Relaxed structures: FeNiB

Biaxial strain was applied to FeNiB in the (001) plane. Positive strain is tensile. Indices refer to the conventional cell of the ordered crystal (Ima2). On the tetragonal axes of the simpler crystal in which Fe and Ni aren't told apart, (001) is of the type {100}. The atoms and the rest of the lattice relaxed, so that the only stress is the imposed one.

FeNiB (Ima2), spin-polarized, relaxed in PBE (SIESTA):
{"group": "Ima2", "cell": {"a": 4.234, "b": 5.072, "c": 5.043}, "sites": [["B", "4a", 0, 0, 0.2494], ["Fe", "4b", 0.25, 0.1665, 0.5819], ["Ni", "4b", 0.25, 0.6621, 0.4187]]}

FeNiB (Ima2), +1.2% biaxial strain in the (001) plane, spin-polarized, relaxed in PBEsol (VASP):
{"group": "Ima2", "cell": {"a": 4.237, "b": 5.049, "c": 4.903}, "sites": [["B", "4a", 0, 0, 0.2498], ["Fe", "4b", 0.25, 0.1705, 0.5831], ["Ni", "4b", 0.25, 0.6652, 0.4171]]}

FeNiB (Ima2), +1.2% biaxial strain in the (001) plane, spin-polarized, relaxed in PBE (SIESTA):
{"group": "Ima2", "cell": {"a": 4.286, "b": 5.132, "c": 4.988}, "sites": [["B", "4a", 0, 0, 0.2487], ["Fe", "4b", 0.25, 0.168, 0.5821], ["Ni", "4b", 0.25, 0.6644, 0.4192]]}

FeNiB (Ima2), +2.4% biaxial strain in the (001) plane, spin-polarized, relaxed in PBEsol (VASP):
{"group": "Ima2", "cell": {"a": 4.287, "b": 5.109, "c": 4.852}, "sites": [["B", "4a", 0, 0, 0.2495], ["Fe", "4b", 0.25, 0.1726, 0.5833], ["Ni", "4b", 0.25, 0.6667, 0.4172]]}

FeNiB (Ima2), +2.4% biaxial strain in the (001) plane, spin-polarized, relaxed in PBE (SIESTA):
{"group": "Ima2", "cell": {"a": 4.336, "b": 5.193, "c": 4.931}, "sites": [["B", "4a", 0, 0, 0.2483], ["Fe", "4b", 0.25, 0.1692, 0.5824], ["Ni", "4b", 0.25, 0.6653, 0.4193]]}

FeNiB (Ima2), +3.6% biaxial strain in the (001) plane, spin-polarized, relaxed in PBEsol (VASP):
{"group": "Ima2", "cell": {"a": 4.337, "b": 5.169, "c": 4.803}, "sites": [["B", "4a", 0, 0, 0.2491], ["Fe", "4b", 0.25, 0.1745, 0.5835], ["Ni", "4b", 0.25, 0.6682, 0.4173]]}

FeNiB (Ima2), +3.6% biaxial strain in the (001) plane, spin-polarized, relaxed in PBE (SIESTA):
{"group": "Ima2", "cell": {"a": 4.387, "b": 5.253, "c": 4.896}, "sites": [["B", "4a", 0, 0, 0.2473], ["Fe", "4b", 0.25, 0.17, 0.5823], ["Ni", "4b", 0.25, 0.6676, 0.4204]]}

FeNiB (Ima2), +3.6% biaxial strain in the (001) plane, other dimensions held, spin-polarized, relaxed in PBEsol (VASP):
{"group": "Ima2", "cell": {"a": 4.337, "b": 5.169, "c": 4.958}, "sites": [["B", "4a", 0, 0, 0.249], ["Fe", "4b", 0.25, 0.1719, 0.5816], ["Ni", "4b", 0.25, 0.6663, 0.4194]]}

FeNiB (Ima2), +3.6% biaxial strain in the (001) plane, other dimensions held, spin-polarized, relaxed in PBE (SIESTA):
{"group": "Ima2", "cell": {"a": 4.387, "b": 5.253, "c": 5.043}, "sites": [["B", "4a", 0, 0, 0.2481], ["Fe", "4b", 0.25, 0.1693, 0.5807], ["Ni", "4b", 0.25, 0.6649, 0.4212]]}
